Computed properties of Zn3SnSe2Te2 (R3m)

This crystal was modelled from Pb3SnSe2Te2 (R3m; itself made from PbTe by substitution) by replacing Pb by Zn.

Structure relaxed by r2SCAN in the program VASP. Relaxed separately: PBEsol (VASP).

Computing times, on virtual CPUs of a shared Intel Xeon server
Method | k-points | One run
r2SCAN (VASP) | 12×12×12 | 4.8 min on 16 CPUs
PBEsol (VASP) | 12×12×12 | 2.4 min on 6 CPUs
One run is the wall time to compute the 8-atom cell from scratch, at fixed geometry with those k-points, plus any analysis of its bands, orbitals and charges, which differs between methods.

A machine-learned potential finds that this structure, once disturbed, distorts and gains at least 151 meV per atom.

The crystal is trigonal (R3m). Its primitive cell in extended XYZ format, in Å:
8
Lattice="-4.0186 0 0 2.0093 -3.4802 0 2.0093 1.1601 13.1871" pbc="T T T"
Se 0 0 9.917
Se 2.009 -1.16 7.026
Sn 0 0 5.127
Te 0 -2.32 13.083
Te 0 -2.32 3.181
Zn 2.009 -1.16 11.27
Zn 0 -2.32 8.369
Zn -2.009 -1.16 1.369

Sn has 3 Se at 3.00 and 3 Te at 3.03 Å.

Formation energy (eV/atom): r2SCAN gives −0.342, PBEsol gives −0.290
Volume per atom (Å³): r2SCAN gives 23.05, PBEsol gives 22.24

It has no band gap in r2SCAN. The machine-learned potential PET-MAD-S 1.6 has no result, as it relaxes the crystal to another structure.